Tetragonal Ti4Ni3P8 from first principles

The starting structure is that of Hf4Ni3As8 (P-4m2), with As replaced by P and Hf replaced by Ti.

We optimised the atoms and lattice with plane-wave PBE in GPAW, keeping the symmetry. For comparison we relaxed it with the machine-learned potential PET-OMat-S.

Computing times, on virtual CPUs of a shared server
Method | k-points | One run
PBE (GPAW) | 8×8×2 | 2.5 min on 8 CPUs
PET-OMat-S | n/a | under 1 s on 1 CPU
One run is the wall time to compute the 15-atom cell from scratch, at fixed geometry with those k-points, plus any analysis of its bands, orbitals and charges, which differs between methods.

The density of states is a broadened average over interpolated bands, and can be 20% or more from the value at the Fermi level itself. The properties listed below are for a state with no moment on Ni. The formation energy's elemental references include orthorhombic P. The k-mesh alone can make changes of about 3% in the density of states, so its trend here is hardly resolved.

The crystal is tetragonal (P-4m2). Its primitive cell in POSCAR format:
Ti4Ni3P8
1.0
-3.483 0 0
0 -3.483 0
0 0 16.895
P Ti Ni
8 4 3
Direct
0.5 0 0.9229
0.5 0 0.4143
0 0.5 0.0771
0 0.5 0.5857
0 0 0.7548
0 0 0.2452
0.5 0.5 0.7544
0.5 0.5 0.2456
0.5 0 0.1321
0.5 0 0.6418
0 0.5 0.8679
0 0.5 0.3582
0 0 0.5
0.5 0.5 0
0.5 0.5 0.5

At 0 K, PET-OMat-S finds no imaginary vibration in a supercell of 60 atoms.

Formation energy (eV/atom): PBE gives −0.813, PET-OMat-S gives −0.806
Volume per atom (Å³): PBE gives 13.66, PET-OMat-S gives 13.55
Bulk modulus (GPa): PET-OMat-S gives 140
Density of states within 0.4 eV of E_F (states/eV per atom): PBE gives 0.46

It has no band gap in PBE, and the states at the Fermi level are mainly Ni d and Ti d.